Relaxed structures: SrCaO4

In SrCaO4, every Ca atom was replaced by Mg or Ba. Each began in the structure of SrCaO4, and the atoms and the lattice relaxed within its symmetry.

SrCaO4 (C2), relaxed in AM05 (VASP):
{"group": "C2", "cell": {"a": 6.969, "b": 3.752, "c": 7.184, "beta": 117.84}, "sites": [["Ca", "2b", 0, 0.2935, 0.5], ["O", "4c", 0.2332, 0.0021, 0.8198], ["O", "4c", 0.2485, 0.7954, 0.6504], ["Sr", "2a", 0, 0.0037, 0]]}

SrCaO4 (C2), relaxed in r2SCAN+D3(BJ)-ATM (our DFT code):
{"group": "C2", "cell": {"a": 6.996, "b": 3.712, "c": 7.212, "beta": 118.52}, "sites": [["Ca", "2b", 0, 0.2997, 0.5], ["O", "4c", 0.2288, 0.9967, 0.8198], ["O", "4c", 0.2493, 0.3004, 0.3495], ["Sr", "2a", 0, 0.9983, 0]]}

SrMgO4 (C2), relaxed in AM05 (VASP):
{"group": "C2", "cell": {"a": 6.549, "b": 3.782, "c": 6.662, "beta": 116.92}, "sites": [["Mg", "2b", 0, 0.331, 0.5], ["O", "4c", 0.2262, 0.0212, 0.7844], ["O", "4c", 0.2474, 0.7545, 0.6299], ["Sr", "2a", 0, 0.0097, 0]]}

SrMgO4 (C2), relaxed in r2SCAN+D3(BJ)-ATM (our DFT code):
{"group": "C2", "cell": {"a": 6.508, "b": 3.769, "c": 6.656, "beta": 116.94}, "sites": [["Mg", "2b", 0, 0.3277, 0.5], ["O", "4c", 0.2266, 0.0221, 0.784], ["O", "4c", 0.2463, 0.7539, 0.6281], ["Sr", "2a", 0, 0.0123, 0]]}

SrBaO4 (C2/m), unstable to distortion according to a learned potential, relaxed in AM05 (VASP):
{"group": "C2/m", "cell": {"a": 7.718, "b": 3.645, "c": 7.345, "beta": 118.75}, "sites": [["Ba", "2d", 0, 0.5, 0.5], ["O", "4i", 0.107, 0, 0.8215], ["O", "4i", 0.1117, 0, 0.2951], ["Sr", "2b", 0, 0.5, 0]]}

SrBaO4 (C2/m), unstable to distortion according to a learned potential, relaxed in r2SCAN+D3(BJ)-ATM (our DFT code):
{"group": "C2/m", "cell": {"a": 7.708, "b": 3.645, "c": 7.351, "beta": 118.66}, "sites": [["Ba", "2d", 0, 0.5, 0.5], ["O", "4i", 0.1091, 0, 0.8215], ["O", "4i", 0.1102, 0, 0.2914], ["Sr", "2b", 0, 0.5, 0]]}

SrBaO4 (C2), held on the lattice of SrCaO4, relaxed in r2SCAN (our DFT code):
{"group": "C2", "cell": {"a": 7.006, "b": 3.73, "c": 7.229, "beta": 118.4}, "sites": [["Ba", "2b", 0, 0.4192, 0.5], ["O", "4c", 0.1703, 0.3647, 0.2752], ["O", "4c", 0.1822, 0.9395, 0.8067], ["Sr", "2a", 0, 0.8645, 0]]}

SrBaO4 (C2), held on the lattice of SrCaO4, relaxed in AM05 (VASP) (doubtful: this method may have relaxed the cell to another structure than the given one):
{"group": "C2", "cell": {"a": 6.969, "b": 3.752, "c": 7.184, "beta": 117.84}, "sites": [["Ba", "2b", 0, 0.4528, 0.5], ["O", "4c", 0.1647, 0.3377, 0.2619], ["O", "4c", 0.1709, 0.9667, 0.792], ["Sr", "2a", 0, 0.8304, 0]]}
